Relaxed structures: GaSb

In GaSb, every Ga atom was replaced by Al or In. Each began in the structure of GaSb, and the atoms and the lattice relaxed within its symmetry.

InSb (F-43m), held on the lattice of GaSb, relaxed in PBE (Quantum ESPRESSO):
{"group": "F-43m", "cell": {"a": 6.21}, "sites": [["In", "4a", 0, 0, 0], ["Sb", "4d", 0.25, 0.25, 0.75]]}
